Relaxed structures: La3Si2

In La3Si2, one Si atom in 12 was replaced by Ge or In. All runs used one cell of 30 atoms, in which the atoms and the lattice relaxed.

La3Si2 (P4/mbm), relaxed in r2SCAN (VASP):
{"group": "P4/mbm", "cell": {"a": 7.937, "c": 4.482}, "sites": [["La", "2a", 0, 0, 0], ["La", "4h", 0.1767, 0.3233, 0.5], ["Si", "4g", 0.1081, 0.6081, 0]]}

Ge substituting for Si in La3Si2 (P4/mbm), 1 in 12, relaxed in r2SCAN (VASP):
{"group": "Amm2", "cell": {"a": 13.46, "b": 11.099, "c": 11.356}, "sites": [["Ge", "2a", 0, 0, 0.6178], ["La", "2b", 0.5, 0, 0.1787], ["La", "2b", 0.5, 0, 0.8283], ["La", "4c", 0.1648, 0, 0.8252], ["La", "4c", 0.1695, 0, 0.1757], ["La", "4d", 0, 0.2373, 0.2504], ["La", "4e", 0.5, 0.177, 0.4979], ["La", "8f", 0.167, 0.1778, 0.4995], ["La", "8f", 0.3345, 0.2399, 0.75], ["Si", "2a", 0, 0, 0.3955], ["Si", "4c", 0.3327, 0, 0.6024], ["Si", "4c", 0.3333, 0, 0.3864], ["Si", "4d", 0, 0.1084, 0.9968], ["Si", "8f", 0.3334, 0.1085, 0.003]]}

Ge substituting for Si in La3Si2 (P4/mbm), 1 in 12, relaxed in LDA (VASP):
{"group": "Amm2", "cell": {"a": 12.995, "b": 10.929, "c": 11.068}, "sites": [["Ge", "2a", 0, 0, 0.6173], ["La", "2b", 0.5, 0, 0.1778], ["La", "2b", 0.5, 0, 0.8249], ["La", "4c", 0.1671, 0, 0.8236], ["La", "4c", 0.1679, 0, 0.1754], ["La", "4d", 0, 0.2395, 0.2486], ["La", "4e", 0.5, 0.1769, 0.4993], ["La", "8f", 0.1672, 0.1777, 0.5001], ["La", "8f", 0.3344, 0.246, 0.7508], ["Si", "2a", 0, 0, 0.3935], ["Si", "4c", 0.3331, 0, 0.3882], ["Si", "4c", 0.3332, 0, 0.6073], ["Si", "4d", 0, 0.1097, 0.9956], ["Si", "8f", 0.3335, 0.1099, 0.0017]]}

In substituting for Si in La3Si2 (P4/mbm), 1 in 12, relaxed in r2SCAN (VASP):
{"group": "Amm2", "cell": {"a": 13.537, "b": 11.17, "c": 11.388}, "sites": [["In", "2a", 0, 0, 0.6086], ["La", "2b", 0.5, 0, 0.1798], ["La", "2b", 0.5, 0, 0.8284], ["La", "4c", 0.1689, 0, 0.1772], ["La", "4c", 0.1698, 0, 0.8337], ["La", "4d", 0, 0.2482, 0.7604], ["La", "4e", 0.5, 0.1773, 0.4969], ["La", "8f", 0.1731, 0.1802, 0.494], ["La", "8f", 0.3355, 0.2386, 0.7497], ["Si", "2a", 0, 0, 0.3755], ["Si", "4c", 0.3336, 0, 0.601], ["Si", "4c", 0.3349, 0, 0.3846], ["Si", "4d", 0, 0.1088, 0.0043], ["Si", "8f", 0.3355, 0.1084, 0.0042]]}

In substituting for Si in La3Si2 (P4/mbm), 1 in 12, relaxed in LDA (VASP):
{"group": "Amm2", "cell": {"a": 13.069, "b": 10.922, "c": 11.156}, "sites": [["In", "2a", 0, 0, 0.6087], ["La", "2b", 0.5, 0, 0.1808], ["La", "2b", 0.5, 0, 0.8263], ["La", "4c", 0.1687, 0, 0.1776], ["La", "4c", 0.1693, 0, 0.835], ["La", "4d", 0, 0.246, 0.763], ["La", "4e", 0.5, 0.1781, 0.4958], ["La", "8f", 0.172, 0.1812, 0.4908], ["La", "8f", 0.3324, 0.2359, 0.7511], ["Si", "2a", 0, 0, 0.3742], ["Si", "4c", 0.3326, 0, 0.5999], ["Si", "4c", 0.335, 0, 0.3819], ["Si", "4d", 0, 0.1106, 0.0071], ["Si", "8f", 0.3364, 0.1098, 0.0055]]}
